Relaxed structures: MgCuP

Films of MgCuP were cut with (10-10) or (11-20) faces. Each has the bulk's composition, and bare surfaces. Indices refer to the conventional cell of the ordered crystal (P63mc). The in-plane lattice was held at the bulk's, and all atoms relaxed.

MgCuP (P63mc), relaxed in r2SCAN+D3(BJ)-ATM:
{"group": "P6_3mc", "cell": {"a": 3.939, "c": 6.524}, "sites": [["Cu", "2b", "1/3", "2/3", 0.2007], ["Mg", "2a", 0, 0, 0.0006], ["P", "2b", "1/3", "2/3", 0.8003]]}

The (10-10) surface of MgCuP (P63mc), 10.2 Å film, relaxed in r2SCAN:
18
Lattice="3.955 0 0 0 6.5765 0 0 0 22.1017" pbc="T T F"
Cu 0 2.605 6.649
P 0 4.827 6.604
Mg 1.977 6.493 6.992
Mg 1.977 3.614 7.965
P 0 1.346 8.449
Cu 0 5.582 8.911
Cu 1.977 0.621 9.712
P 1.977 4.812 10.207
Mg 0 2.953 10.512
Mg 0 6.241 11.589
P 1.977 1.523 11.894
Cu 1.977 3.909 12.389
Cu 0 2.294 13.191
P 0 4.634 13.653
Mg 1.977 0.326 14.137
Mg 1.977 3.205 15.11
P 0 1.538 15.497
Cu 0 5.893 15.452

The (10-10) surface of MgCuP (P63mc), 10.2 Å film, relaxed in PBEsol:
18
Lattice="3.9409 0 0 0 6.5385 0 0 0 22.1017" pbc="T T F"
P 0 4.787 6.626
Cu 0 2.556 6.674
Mg 1.97 6.481 6.973
Mg 1.97 3.579 7.976
P 0 1.316 8.489
Cu 0 5.528 8.92
Cu 1.97 0.641 9.715
P 1.97 4.813 10.215
Mg 0 2.963 10.516
Mg 0 6.232 11.586
P 1.97 1.544 11.886
Cu 1.97 3.911 12.387
Cu 0 2.259 13.182
P 0 4.586 13.612
Mg 1.97 0.31 14.125
Mg 1.97 3.211 15.129
Cu 0 5.825 15.428
P 0 1.517 15.475

The (10-10) surface of MgCuP (P63mc), 10.2 Å film, relaxed in r2SCAN+D3(BJ)-ATM:
18
Lattice="3.9391 0 0 0 6.5237 0 0 0 22.1017" pbc="T T F"
Cu 0 2.563 6.648
P 0 4.786 6.616
Mg 1.97 6.457 6.988
Mg 1.97 3.569 7.97
P 0 1.338 8.469
Cu 0 5.53 8.918
Cu 1.97 0.629 9.719
P 1.97 4.778 10.206
Mg 0 2.939 10.519
Mg 0 6.201 11.583
P 1.97 1.517 11.896
Cu 1.97 3.89 12.382
Cu 0 2.269 13.184
P 0 4.6 13.632
Mg 1.97 0.307 14.132
Mg 1.97 3.195 15.114
P 0 1.524 15.486
Cu 0 5.825 15.453

The (11-20) surface of MgCuP (P63mc), 11.8 Å film, relaxed in r2SCAN:
36
Lattice="6.5765 0 0 0 6.8502 0 0 0 22.8529" pbc="T T F"
Cu 2.96 0.048 5.878
Cu 6.249 6.802 5.878
P 1.278 1.395 6.334
P 4.566 5.455 6.334
Mg 3.049 3.255 6.688
Mg 6.337 3.595 6.688
P 4.818 2.426 8.412
P 1.53 4.424 8.412
Mg 3.169 0.443 8.473
Mg 6.458 6.407 8.473
Cu 0.847 2.076 8.606
Cu 4.135 4.775 8.606
Cu 5.565 1.255 10.293
Mg 3.103 3.045 10.315
Mg 6.392 3.805 10.315
Cu 2.277 5.595 10.293
P 1.486 0.967 10.541
P 4.774 5.883 10.541
P 4.774 2.458 12.312
P 1.486 4.392 12.312
Mg 6.392 0.38 12.538
Mg 3.103 6.47 12.538
Cu 2.277 2.17 12.56
Cu 5.565 4.68 12.56
Cu 4.135 1.349 14.247
Cu 0.847 5.501 14.247
P 1.53 0.999 14.441
Mg 6.458 2.982 14.38
Mg 3.169 3.868 14.38
P 4.818 5.851 14.441
Mg 6.337 0.17 16.164
Mg 3.049 6.68 16.164
P 4.566 2.03 16.519
P 1.278 4.82 16.519
Cu 6.249 3.377 16.975
Cu 2.96 3.473 16.975

The (11-20) surface of MgCuP (P63mc), 11.8 Å film, relaxed in PBEsol:
36
Lattice="6.5385 0 0 0 6.8258 0 0 0 22.8529" pbc="T T F"
Cu 2.932 0.075 5.905
Cu 6.201 6.75 5.905
P 1.237 1.386 6.361
P 4.506 5.44 6.361
Mg 3.054 3.203 6.675
Mg 6.324 3.622 6.675
P 4.823 2.424 8.407
P 1.554 4.402 8.407
Mg 3.165 0.437 8.492
Mg 6.434 6.388 8.492
Cu 0.844 2.079 8.616
Cu 4.113 4.746 8.616
Cu 5.52 1.258 10.303
Mg 3.084 3.023 10.305
Mg 6.353 3.802 10.305
Cu 2.251 5.568 10.303
P 1.465 0.954 10.552
P 4.734 5.872 10.552
P 4.734 2.459 12.301
P 1.465 4.367 12.301
Mg 6.353 0.389 12.548
Mg 3.084 6.436 12.548
Cu 2.251 2.155 12.55
Cu 5.52 4.671 12.55
Cu 4.113 1.333 14.237
Cu 0.844 5.492 14.237
P 1.554 0.989 14.446
Mg 6.434 2.975 14.361
Mg 3.165 3.85 14.361
P 4.823 5.837 14.446
Mg 6.324 0.209 16.178
Mg 3.054 6.616 16.178
P 4.506 2.027 16.492
P 1.237 4.799 16.492
Cu 6.201 3.338 16.948
Cu 2.932 3.488 16.948

The (11-20) surface of MgCuP (P63mc), 11.8 Å film, relaxed in r2SCAN+D3(BJ)-ATM:
36
Lattice="6.5237 0 0 0 6.8227 0 0 0 22.8529" pbc="T T F"
Cu 2.942 0.056 5.888
Cu 6.204 6.766 5.888
P 1.265 1.397 6.345
P 4.527 5.426 6.345
Mg 3.034 3.234 6.695
Mg 6.296 3.589 6.695
P 4.786 2.411 8.419
P 1.524 4.411 8.419
Mg 3.139 0.439 8.485
Mg 6.4 6.384 8.485
Cu 0.834 2.071 8.613
Cu 4.095 4.751 8.613
Cu 5.516 1.25 10.304
Mg 3.079 3.035 10.316
Mg 6.341 3.788 10.316
Cu 2.254 5.573 10.304
P 1.471 0.965 10.544
P 4.733 5.858 10.544
P 4.733 2.446 12.308
P 1.471 4.376 12.308
Mg 6.341 0.377 12.537
Cu 2.254 2.161 12.549
Cu 5.516 4.661 12.549
Mg 3.079 6.446 12.537
Cu 4.095 1.34 14.24
Cu 0.834 5.483 14.24
P 1.524 1 14.434
Mg 6.4 2.973 14.368
Mg 3.139 3.85 14.368
P 4.786 5.823 14.434
Mg 6.296 0.177 16.158
Mg 3.034 6.645 16.158
P 4.527 2.015 16.507
P 1.265 4.808 16.507
Cu 6.204 3.355 16.965
Cu 2.942 3.468 16.965
